Relaxed structures: MgYAgCu

In MgYAgCu, every Ag atom was replaced by Rh, In or Au. Each began in the structure of MgYAgCu, and the atoms and the lattice relaxed within its symmetry.

MgYAgCu (F-43m), relaxed in LDA (Quantum ESPRESSO):
{"group": "F-43m", "cell": {"a": 6.646}, "sites": [["Ag", "4d", 0.25, 0.25, 0.75], ["Cu", "4c", 0.25, 0.25, 0.25], ["Mg", "4b", 0, 0, 0.5], ["Y", "4a", 0, 0, 0]]}

MgYAgCu (F-43m), relaxed in TM (VASP):
{"group": "F-43m", "cell": {"a": 6.755}, "sites": [["Ag", "4d", 0.25, 0.25, 0.75], ["Cu", "4c", 0.25, 0.25, 0.25], ["Mg", "4b", 0, 0, 0.5], ["Y", "4a", 0, 0, 0]]}

MgYAgCu (F-43m), relaxed in LAK (VASP):
{"group": "F-43m", "cell": {"a": 6.925}, "sites": [["Ag", "4d", 0.25, 0.25, 0.75], ["Cu", "4c", 0.25, 0.25, 0.25], ["Mg", "4b", 0, 0, 0.5], ["Y", "4a", 0, 0, 0]]}

MgYRhCu (F-43m), relaxed in PBEsol (our DFT code):
{"group": "F-43m", "cell": {"a": 6.544}, "sites": [["Cu", "4c", 0.25, 0.25, 0.25], ["Mg", "4b", 0, 0, 0.5], ["Rh", "4d", 0.25, 0.25, 0.75], ["Y", "4a", 0, 0, 0]]}

MgYRhCu (F-43m), relaxed in LDA (Quantum ESPRESSO):
{"group": "F-43m", "cell": {"a": 6.467}, "sites": [["Cu", "4c", 0.25, 0.25, 0.25], ["Mg", "4b", 0, 0, 0.5], ["Rh", "4d", 0.25, 0.25, 0.75], ["Y", "4a", 0, 0, 0]]}

MgYRhCu (F-43m), relaxed in TM (VASP):
{"group": "F-43m", "cell": {"a": 6.562}, "sites": [["Cu", "4c", 0.25, 0.25, 0.25], ["Mg", "4b", 0, 0, 0.5], ["Rh", "4d", 0.25, 0.25, 0.75], ["Y", "4a", 0, 0, 0]]}

MgYRhCu (F-43m), relaxed in LAK (VASP):
{"group": "F-43m", "cell": {"a": 6.696}, "sites": [["Cu", "4c", 0.25, 0.25, 0.25], ["Mg", "4b", 0, 0, 0.5], ["Rh", "4d", 0.25, 0.25, 0.75], ["Y", "4a", 0, 0, 0]]}

MgYInCu (F-43m), relaxed in PBEsol (our DFT code):
{"group": "F-43m", "cell": {"a": 6.895}, "sites": [["Cu", "4c", 0.25, 0.25, 0.25], ["In", "4d", 0.25, 0.25, 0.75], ["Mg", "4b", 0, 0, 0.5], ["Y", "4a", 0, 0, 0]]}

MgYInCu (F-43m), relaxed in LDA (Quantum ESPRESSO):
{"group": "F-43m", "cell": {"a": 6.797}, "sites": [["Cu", "4c", 0.25, 0.25, 0.25], ["In", "4d", 0.25, 0.25, 0.75], ["Mg", "4b", 0, 0, 0.5], ["Y", "4a", 0, 0, 0]]}

MgYInCu (F-43m), relaxed in TM (VASP):
{"group": "F-43m", "cell": {"a": 6.894}, "sites": [["Cu", "4c", 0.25, 0.25, 0.25], ["In", "4d", 0.25, 0.25, 0.75], ["Mg", "4b", 0, 0, 0.5], ["Y", "4a", 0, 0, 0]]}

MgYInCu (F-43m), relaxed in LAK (VASP):
{"group": "F-43m", "cell": {"a": 7.067}, "sites": [["Cu", "4c", 0.25, 0.25, 0.25], ["In", "4d", 0.25, 0.25, 0.75], ["Mg", "4b", 0, 0, 0.5], ["Y", "4a", 0, 0, 0]]}

MgYAuCu (F-43m), relaxed in LDA (Quantum ESPRESSO):
{"group": "F-43m", "cell": {"a": 6.635}, "sites": [["Au", "4d", 0.25, 0.25, 0.75], ["Cu", "4c", 0.25, 0.25, 0.25], ["Mg", "4b", 0, 0, 0.5], ["Y", "4a", 0, 0, 0]]}

MgYAuCu (F-43m), relaxed in TM (VASP):
{"group": "F-43m", "cell": {"a": 6.726}, "sites": [["Au", "4d", 0.25, 0.25, 0.75], ["Cu", "4c", 0.25, 0.25, 0.25], ["Mg", "4b", 0, 0, 0.5], ["Y", "4a", 0, 0, 0]]}

MgYAuCu (F-43m), relaxed in LAK (VASP):
{"group": "F-43m", "cell": {"a": 6.86}, "sites": [["Au", "4d", 0.25, 0.25, 0.75], ["Cu", "4c", 0.25, 0.25, 0.25], ["Mg", "4b", 0, 0, 0.5], ["Y", "4a", 0, 0, 0]]}

MgYInCu (F-43m), held on the lattice of MgYAgCu, relaxed in r2SCAN (our DFT code):
{"group": "F-43m", "cell": {"a": 6.805}, "sites": [["Cu", "4c", 0.25, 0.25, 0.25], ["In", "4d", 0.25, 0.25, 0.75], ["Mg", "4b", 0, 0, 0.5], ["Y", "4a", 0, 0, 0]]}

MgYInCu (F-43m), held on the lattice of MgYAgCu, relaxed in PBEsol (our DFT code):
{"group": "F-43m", "cell": {"a": 6.742}, "sites": [["Cu", "4c", 0.25, 0.25, 0.25], ["In", "4d", 0.25, 0.25, 0.75], ["Mg", "4b", 0, 0, 0.5], ["Y", "4a", 0, 0, 0]]}

MgYInCu (F-43m), held on the lattice of MgYAgCu, relaxed in LDA (Quantum ESPRESSO):
{"group": "F-43m", "cell": {"a": 6.647}, "sites": [["Cu", "4c", 0.25, 0.25, 0.25], ["In", "4d", 0.25, 0.25, 0.75], ["Mg", "4b", 0, 0, 0.5], ["Y", "4a", 0, 0, 0]]}

MgYInCu (F-43m), held on the lattice of MgYAgCu, relaxed in TM (VASP):
{"group": "F-43m", "cell": {"a": 6.755}, "sites": [["Cu", "4c", 0.25, 0.25, 0.25], ["In", "4d", 0.25, 0.25, 0.75], ["Mg", "4b", 0, 0, 0.5], ["Y", "4a", 0, 0, 0]]}

MgYInCu (F-43m), held on the lattice of MgYAgCu, relaxed in LAK (VASP):
{"group": "F-43m", "cell": {"a": 6.925}, "sites": [["Cu", "4c", 0.25, 0.25, 0.25], ["In", "4d", 0.25, 0.25, 0.75], ["Mg", "4b", 0, 0, 0.5], ["Y", "4a", 0, 0, 0]]}
